Relaxed structures: Ga3AlSb4

A uniaxial stress strained Ga3AlSb4 along [0001]. Positive strain is tensile. Indices refer to the conventional cell of the ordered crystal (R3m). On the cubic axes of the simpler crystal in which Al and Ga aren't told apart, [0001] is of the type <111>. The atoms and the rest of the lattice relaxed, so that the only stress is the imposed one.

Ga3AlSb4 (R3m), relaxed in PBE (VASP):
{"group": "R3m", "cell": {"a": 4.403, "c": 43.014}, "sites": [["Al", "3a", 0, 0, 0.7499], ["Ga", "3a", 0, 0, 0.2499], ["Ga", "3a", 0, 0, 0.5001], ["Ga", "3a", 0, 0, 0.9998], ["Sb", "3a", 0, 0, 0.0625], ["Sb", "3a", 0, 0, 0.3125], ["Sb", "3a", 0, 0, 0.5626], ["Sb", "3a", 0, 0, 0.8127]]}

Ga3AlSb4 (R3m), relaxed in r2SCAN+D3(BJ) (VASP):
{"group": "R3m", "cell": {"a": 4.326, "c": 42.345}, "sites": [["Al", "3a", 0, 0, 0.7499], ["Ga", "3a", 0, 0, 0.25], ["Ga", "3a", 0, 0, 0.5003], ["Ga", "3a", 0, 0, 0.9997], ["Sb", "3a", 0, 0, 0.0622], ["Sb", "3a", 0, 0, 0.3124], ["Sb", "3a", 0, 0, 0.5627], ["Sb", "3a", 0, 0, 0.8128]]}

Ga3AlSb4 (R3m), relaxed in RPBE (SIESTA):
{"group": "R3m", "cell": {"a": 4.465, "c": 43.641}, "sites": [["Al", "3a", 0, 0, 0.7499], ["Ga", "3a", 0, 0, 0.0002], ["Ga", "3a", 0, 0, 0.2499], ["Ga", "3a", 0, 0, 0.4998], ["Sb", "3a", 0, 0, 0.063], ["Sb", "3a", 0, 0, 0.3126], ["Sb", "3a", 0, 0, 0.5624], ["Sb", "3a", 0, 0, 0.8122]]}

Ga3AlSb4 (R3m), -2% uniaxial strain along [0001], relaxed in PBE (VASP):
{"group": "R3m", "cell": {"a": 4.422, "c": 42.119}, "sites": [["Al", "3a", 0, 0, 0.7496], ["Ga", "3a", 0, 0, 0.2496], ["Ga", "3a", 0, 0, 0.4998], ["Ga", "3a", 0, 0, 0.9995], ["Sb", "3a", 0, 0, 0.0629], ["Sb", "3a", 0, 0, 0.3128], ["Sb", "3a", 0, 0, 0.5629], ["Sb", "3a", 0, 0, 0.813]]}

Ga3AlSb4 (R3m), -2% uniaxial strain along [0001], relaxed in r2SCAN+D3(BJ) (VASP):
{"group": "R3m", "cell": {"a": 4.344, "c": 41.488}, "sites": [["Al", "3a", 0, 0, 0.7496], ["Ga", "3a", 0, 0, 0.2496], ["Ga", "3a", 0, 0, 0.4999], ["Ga", "3a", 0, 0, 0.9994], ["Sb", "3a", 0, 0, 0.0626], ["Sb", "3a", 0, 0, 0.3127], ["Sb", "3a", 0, 0, 0.5629], ["Sb", "3a", 0, 0, 0.8131]]}

Ga3AlSb4 (R3m), -2% uniaxial strain along [0001], relaxed in RPBE (SIESTA):
{"group": "R3m", "cell": {"a": 4.481, "c": 42.755}, "sites": [["Al", "3a", 0, 0, 0.7496], ["Ga", "3a", 0, 0, 0.2497], ["Ga", "3a", 0, 0, 0.4995], ["Ga", "3a", 0, 0, 0.9998], ["Sb", "3a", 0, 0, 0.0633], ["Sb", "3a", 0, 0, 0.3129], ["Sb", "3a", 0, 0, 0.5627], ["Sb", "3a", 0, 0, 0.8125]]}

Ga3AlSb4 (R3m), -1% uniaxial strain along [0001], relaxed in PBE (VASP):
{"group": "R3m", "cell": {"a": 4.412, "c": 42.549}, "sites": [["Al", "3a", 0, 0, 0.2503], ["Ga", "3a", 0, 0, 0.0003], ["Ga", "3a", 0, 0, 0.5001], ["Ga", "3a", 0, 0, 0.7502], ["Sb", "3a", 0, 0, 0.1872], ["Sb", "3a", 0, 0, 0.4372], ["Sb", "3a", 0, 0, 0.6874], ["Sb", "3a", 0, 0, 0.9373]]}

Ga3AlSb4 (R3m), -1% uniaxial strain along [0001], relaxed in r2SCAN+D3(BJ) (VASP):
{"group": "R3m", "cell": {"a": 4.335, "c": 41.911}, "sites": [["Al", "3a", 0, 0, 0.7498], ["Ga", "3a", 0, 0, 0.2498], ["Ga", "3a", 0, 0, 0.5002], ["Ga", "3a", 0, 0, 0.9995], ["Sb", "3a", 0, 0, 0.0624], ["Sb", "3a", 0, 0, 0.3125], ["Sb", "3a", 0, 0, 0.5628], ["Sb", "3a", 0, 0, 0.813]]}

Ga3AlSb4 (R3m), -1% uniaxial strain along [0001], relaxed in RPBE (SIESTA):
{"group": "R3m", "cell": {"a": 4.473, "c": 43.191}, "sites": [["Al", "3a", 0, 0, 0.2503], ["Ga", "3a", 0, 0, 0.5003], ["Ga", "3a", 0, 0, 0.7502], ["Ga", "3a", 0, 0, 0], ["Sb", "3a", 0, 0, 0.1876], ["Sb", "3a", 0, 0, 0.4374], ["Sb", "3a", 0, 0, 0.6873], ["Sb", "3a", 0, 0, 0.9369]]}

Ga3AlSb4 (R3m), +1% uniaxial strain along [0001], relaxed in PBE (VASP):
{"group": "R3m", "cell": {"a": 4.395, "c": 43.409}, "sites": [["Al", "3a", 0, 0, 0.75], ["Ga", "3a", 0, 0, 0.2501], ["Ga", "3a", 0, 0, 0.5002], ["Ga", "3a", 0, 0, 0], ["Sb", "3a", 0, 0, 0.0624], ["Sb", "3a", 0, 0, 0.3124], ["Sb", "3a", 0, 0, 0.5625], ["Sb", "3a", 0, 0, 0.8125]]}

Ga3AlSb4 (R3m), +1% uniaxial strain along [0001], relaxed in r2SCAN+D3(BJ) (VASP):
{"group": "R3m", "cell": {"a": 4.318, "c": 42.758}, "sites": [["Al", "3a", 0, 0, 0.75], ["Ga", "3a", 0, 0, 0.2501], ["Ga", "3a", 0, 0, 0.5004], ["Ga", "3a", 0, 0, 0.9999], ["Sb", "3a", 0, 0, 0.0621], ["Sb", "3a", 0, 0, 0.3123], ["Sb", "3a", 0, 0, 0.5625], ["Sb", "3a", 0, 0, 0.8126]]}

Ga3AlSb4 (R3m), +1% uniaxial strain along [0001], relaxed in RPBE (SIESTA):
{"group": "R3m", "cell": {"a": 4.457, "c": 44.064}, "sites": [["Al", "3a", 0, 0, 0.25], ["Ga", "3a", 0, 0, 0.5001], ["Ga", "3a", 0, 0, 0.7499], ["Ga", "3a", 0, 0, 0.9997], ["Sb", "3a", 0, 0, 0.1879], ["Sb", "3a", 0, 0, 0.4377], ["Sb", "3a", 0, 0, 0.6875], ["Sb", "3a", 0, 0, 0.9372]]}

Ga3AlSb4 (R3m), +2% uniaxial strain along [0001], relaxed in PBE (VASP):
{"group": "R3m", "cell": {"a": 4.387, "c": 43.839}, "sites": [["Al", "3a", 0, 0, 0.7501], ["Ga", "3a", 0, 0, 0.0001], ["Ga", "3a", 0, 0, 0.2502], ["Ga", "3a", 0, 0, 0.5003], ["Sb", "3a", 0, 0, 0.0622], ["Sb", "3a", 0, 0, 0.3122], ["Sb", "3a", 0, 0, 0.5624], ["Sb", "3a", 0, 0, 0.8124]]}

Ga3AlSb4 (R3m), +2% uniaxial strain along [0001], relaxed in r2SCAN+D3(BJ) (VASP):
{"group": "R3m", "cell": {"a": 4.311, "c": 43.181}, "sites": [["Al", "3a", 0, 0, 0.7502], ["Ga", "3a", 0, 0, 0.0001], ["Ga", "3a", 0, 0, 0.2502], ["Ga", "3a", 0, 0, 0.5005], ["Sb", "3a", 0, 0, 0.062], ["Sb", "3a", 0, 0, 0.3122], ["Sb", "3a", 0, 0, 0.5624], ["Sb", "3a", 0, 0, 0.8125]]}

Ga3AlSb4 (R3m), +2% uniaxial strain along [0001], relaxed in RPBE (SIESTA):
{"group": "R3m", "cell": {"a": 4.451, "c": 44.5}, "sites": [["Al", "3a", 0, 0, 0.2499], ["Ga", "3a", 0, 0, 0.5], ["Ga", "3a", 0, 0, 0.7498], ["Ga", "3a", 0, 0, 0.9996], ["Sb", "3a", 0, 0, 0.188], ["Sb", "3a", 0, 0, 0.4378], ["Sb", "3a", 0, 0, 0.6876], ["Sb", "3a", 0, 0, 0.9373]]}

Ga3AlSb4 (R3m), +2% uniaxial strain along [0001], other dimensions held, relaxed in PBE (VASP):
{"group": "R3m", "cell": {"a": 4.403, "c": 43.839}, "sites": [["Al", "3a", 0, 0, 0.7501], ["Ga", "3a", 0, 0, 0], ["Ga", "3a", 0, 0, 0.2501], ["Ga", "3a", 0, 0, 0.5003], ["Sb", "3a", 0, 0, 0.0623], ["Sb", "3a", 0, 0, 0.3123], ["Sb", "3a", 0, 0, 0.5624], ["Sb", "3a", 0, 0, 0.8125]]}

Ga3AlSb4 (R3m), +2% uniaxial strain along [0001], other dimensions held, relaxed in r2SCAN+D3(BJ) (VASP):
{"group": "R3m", "cell": {"a": 4.326, "c": 43.181}, "sites": [["Al", "3a", 0, 0, 0.7501], ["Ga", "3a", 0, 0, 0], ["Ga", "3a", 0, 0, 0.2502], ["Ga", "3a", 0, 0, 0.5004], ["Sb", "3a", 0, 0, 0.062], ["Sb", "3a", 0, 0, 0.3122], ["Sb", "3a", 0, 0, 0.5624], ["Sb", "3a", 0, 0, 0.8126]]}

Ga3AlSb4 (R3m), +2% uniaxial strain along [0001], other dimensions held, relaxed in RPBE (SIESTA):
{"group": "R3m", "cell": {"a": 4.465, "c": 44.5}, "sites": [["Al", "3a", 0, 0, 0.2499], ["Ga", "3a", 0, 0, 0.5], ["Ga", "3a", 0, 0, 0.7499], ["Ga", "3a", 0, 0, 0.9996], ["Sb", "3a", 0, 0, 0.188], ["Sb", "3a", 0, 0, 0.4378], ["Sb", "3a", 0, 0, 0.6876], ["Sb", "3a", 0, 0, 0.9372]]}
